Computed properties of FeRu3Co2Ni2 (Fmm2)

FeRu3Co2Ni2 was built from Ru2CoNi (Pmmm; itself made from NiFe by substitution) by replacing 25% of the Ru by Fe in an ordered pattern.

The geometry is from PBEsol (420 eV cutoff) under symmetry constraints. Single-point runs followed with the hybrid HSE06. Values from the machine-learned potential PET-OMat-S follow a separate relaxation.

Computing times, on virtual CPUs of a shared AMD EPYC server
Method | k-points | One run
PBEsol | 9×9×9 | 3.4 min on 1 CPU
r2SCAN | 9×9×9 | 2 min on 2 CPUs
HSE06 | 7×7×7 | 1.7 min on 12 CPUs
HISS | 7×7×7 | 2 min on 12 CPUs
PET-OMat-S | n/a | under 1 s on 1 CPU
PBEsol+DMFT (w2dynamics) | 8×8×8 | not given
One run is the wall time to compute the 8-atom cell from scratch, at fixed geometry with those k-points, plus any analysis of its bands, orbitals and charges, which differs between methods. DMFT's k-points and times are for primitive cells, which can have fewer atoms, and one run covers its bands and all the iterations of its loop.

HSE06 tends to make a metal's bands too wide and its moments too large, so a GGA is often nearer to measurement. The density of states is a broadened average over interpolated bands, and can be 20% or more from the value at the Fermi level itself. Bulk FeRu3Co2Ni2 was computed with parallel spins. At its relaxed geometry under PBEsol, one antiparallel start ends within 15 meV per magnetic atom, so the true order is left open.

Property | PBEsol | HSE06 | PET-OMat-S
Formation energy (eV/atom) | 0.129 | n/a | 0.133
Spin moment per atom (μB) | 0.55 | 1.62 | n/a
Volume per atom (Å³) | 11.55 | n/a | 12.04
Bulk modulus (GPa) | n/a | n/a | 176
Density of states within 0.4 eV of E_F (states/eV per atom) | 1.34 | 0.43 | n/a

It has no band gap in PBEsol, and the states at the Fermi level are mainly Ru d and Co d. It has none in HSE06 or HISS either. Dynamical mean-field theory (PBEsol+DMFT in w2dynamics; U = 7.3 eV and J = 0.88 eV on Co d; U = 6.6 eV and J = 0.82 eV on Fe d; U = 8.5 eV and J = 0.93 eV on Ni d; U = 4.7 eV and J = 0.62 eV on Ru d) describes the paramagnet at 600 K. Such results depend on U and J. The paramagnet is a bad metal, in which d electrons of Fe scatter too strongly to form quasiparticles, so it has no mass enhancement. It has unscreened d moments of up to 1.9 μB.

At 0 K, PET-OMat-S finds no imaginary vibration in a supercell of 64 atoms. In PBEsol it is unstable against its elements.

The crystal is orthorhombic, Fmm2 (No. 42), with a = 5.075 Å, b = 7.199 Å, c = 10.119 Å. Its sites are Co 8b (1/4, 1/4, 0.0002); Ni 8b (1/4, 1/4, 0.2484); Fe 4a (0, 0, 0.6246); Ru 4a (0, 0, 0.1245), 4a (0, 0, 0.8746), 4a (0, 0, 0.3791).